Relaxed structures: SnGe

A uniaxial stress strained SnGe along [11-20]. Positive strain is tensile. The atoms and the rest of the lattice relaxed, so that the only stress is the imposed one.

SnGe (P63mc), -1.6% uniaxial strain along [11-20], relaxed in PBE (our DFT code):
{"group": "Cmc2_1", "cell": {"a": 4.317, "b": 7.637, "c": 7.21}, "sites": [["Ge", "4a", 0, 0.3352, 0.125], ["Sn", "4a", 0, 0.334, 0.499]]}

SnGe (P63mc), -1.6% uniaxial strain along [11-20], relaxed in r2SCAN (our DFT code):
{"group": "Cmc2_1", "cell": {"a": 4.251, "b": 7.513, "c": 7.136}, "sites": [["Ge", "4a", 0, 0.3351, 0.1255], ["Sn", "4a", 0, 0.3339, 0.4985]]}

SnGe (P63mc), -1.6% uniaxial strain along [11-20], relaxed in LDA (CP2K):
{"group": "Cmc2_1", "cell": {"a": 4.174, "b": 7.378, "c": 7.003}, "sites": [["Ge", "4a", 0, 0.335, 0.1254], ["Sn", "4a", 0, 0.3338, 0.4986]]}

SnGe (P63mc), -0.8% uniaxial strain along [11-20], relaxed in PBE (our DFT code):
{"group": "Cmc2_1", "cell": {"a": 4.353, "b": 7.62, "c": 7.199}, "sites": [["Ge", "4a", 0, 0.3343, 0.1245], ["Sn", "4a", 0, 0.3336, 0.4995]]}

SnGe (P63mc), -0.8% uniaxial strain along [11-20], relaxed in r2SCAN (our DFT code):
{"group": "Cmc2_1", "cell": {"a": 4.286, "b": 7.499, "c": 7.126}, "sites": [["Ge", "4a", 0, 0.3341, 0.1252], ["Sn", "4a", 0, 0.3337, 0.4988]]}

SnGe (P63mc), -0.8% uniaxial strain along [11-20], relaxed in LDA (CP2K):
{"group": "Cmc2_1", "cell": {"a": 4.208, "b": 7.363, "c": 6.996}, "sites": [["Ge", "4a", 0, 0.3342, 0.1252], ["Sn", "4a", 0, 0.3335, 0.4988]]}

SnGe (P63mc), +0.8% uniaxial strain along [11-20], relaxed in PBE (our DFT code):
{"group": "Cmc2_1", "cell": {"a": 4.423, "b": 7.58, "c": 7.186}, "sites": [["Ge", "4a", 0, 0.3323, 0.624], ["Sn", "4a", 0, 0.3331, 0]]}

SnGe (P63mc), +0.8% uniaxial strain along [11-20], relaxed in r2SCAN (our DFT code):
{"group": "Cmc2_1", "cell": {"a": 4.355, "b": 7.466, "c": 7.111}, "sites": [["Ge", "4a", 0, 0.3324, 0.6247], ["Sn", "4a", 0, 0.3332, 0.9993]]}

SnGe (P63mc), +0.8% uniaxial strain along [11-20], relaxed in LDA (CP2K):
{"group": "Cmc2_1", "cell": {"a": 4.276, "b": 7.331, "c": 6.982}, "sites": [["Ge", "4a", 0, 0.3325, 0.6246], ["Sn", "4a", 0, 0.3332, 0.9994]]}

SnGe (P63mc), +1.6% uniaxial strain along [11-20], relaxed in PBE (our DFT code):
{"group": "Cmc2_1", "cell": {"a": 4.458, "b": 7.562, "c": 7.18}, "sites": [["Ge", "4a", 0, 0.3314, 0.6237], ["Sn", "4a", 0, 0.333, 0.0003]]}

SnGe (P63mc), +1.6% uniaxial strain along [11-20], relaxed in r2SCAN (our DFT code):
{"group": "Cmc2_1", "cell": {"a": 4.389, "b": 7.449, "c": 7.104}, "sites": [["Ge", "4a", 0, 0.3315, 0.6244], ["Sn", "4a", 0, 0.333, 0.9996]]}

SnGe (P63mc), +1.6% uniaxial strain along [11-20], relaxed in LDA (CP2K):
{"group": "Cmc2_1", "cell": {"a": 4.309, "b": 7.317, "c": 6.974}, "sites": [["Ge", "4a", 0, 0.3316, 0.6243], ["Sn", "4a", 0, 0.333, 0.9997]]}

SnGe (P63mc), +1.6% uniaxial strain along [11-20], other dimensions held, relaxed in PBE (our DFT code):
{"group": "Cmc2_1", "cell": {"a": 4.458, "b": 7.6, "c": 7.193}, "sites": [["Ge", "4a", 0, 0.3319, 0.6237], ["Sn", "4a", 0, 0.333, 0.0003]]}

SnGe (P63mc), +1.6% uniaxial strain along [11-20], other dimensions held, relaxed in r2SCAN (our DFT code):
{"group": "Cmc2_1", "cell": {"a": 4.389, "b": 7.483, "c": 7.118}, "sites": [["Ge", "4a", 0, 0.3319, 0.6244], ["Sn", "4a", 0, 0.3331, 0.9996]]}

SnGe (P63mc), +1.6% uniaxial strain along [11-20], other dimensions held, relaxed in LDA (CP2K):
{"group": "Cmc2_1", "cell": {"a": 4.309, "b": 7.347, "c": 6.989}, "sites": [["Ge", "4a", 0, 0.332, 0.6243], ["Sn", "4a", 0, 0.3331, 0.9997]]}
